Relaxed structures: ZrTiN2

Biaxial strain was applied to ZrTiN2 in the (001) plane. Positive strain is tensile. The atoms and the rest of the lattice relaxed, so that the only stress is the imposed one.

ZrTiN2 (P4/mmm), -2.4% biaxial strain in the (001) plane, relaxed in PBE (Quantum ESPRESSO):
{"group": "P4/mmm", "cell": {"a": 3.075, "c": 4.489}, "sites": [["N", "1b", 0, 0, 0.5], ["N", "1c", 0.5, 0.5, 0], ["Ti", "1a", 0, 0, 0], ["Zr", "1d", 0.5, 0.5, 0.5]]}

ZrTiN2 (P4/mmm), -1.2% biaxial strain in the (001) plane, relaxed in PBE (Quantum ESPRESSO):
{"group": "P4/mmm", "cell": {"a": 3.113, "c": 4.461}, "sites": [["N", "1b", 0, 0, 0.5], ["N", "1c", 0.5, 0.5, 0], ["Ti", "1a", 0, 0, 0], ["Zr", "1d", 0.5, 0.5, 0.5]]}

ZrTiN2 (P4/mmm), +1.2% biaxial strain in the (001) plane, relaxed in PBE (Quantum ESPRESSO):
{"group": "P4/mmm", "cell": {"a": 3.189, "c": 4.407}, "sites": [["N", "1b", 0, 0, 0.5], ["N", "1c", 0.5, 0.5, 0], ["Ti", "1a", 0, 0, 0], ["Zr", "1d", 0.5, 0.5, 0.5]]}

ZrTiN2 (P4/mmm), +2.4% biaxial strain in the (001) plane, relaxed in PBE (Quantum ESPRESSO):
{"group": "P4/mmm", "cell": {"a": 3.226, "c": 4.386}, "sites": [["N", "1b", 0, 0, 0.5], ["N", "1c", 0.5, 0.5, 0], ["Ti", "1a", 0, 0, 0], ["Zr", "1d", 0.5, 0.5, 0.5]]}

ZrTiN2 (P4/mmm), +2.4% biaxial strain in the (001) plane, other dimensions held, relaxed in PBE (Quantum ESPRESSO):
{"group": "P4/mmm", "cell": {"a": 3.226, "c": 4.434}, "sites": [["N", "1b", 0, 0, 0.5], ["N", "1c", 0.5, 0.5, 0], ["Ti", "1a", 0, 0, 0], ["Zr", "1d", 0.5, 0.5, 0.5]]}
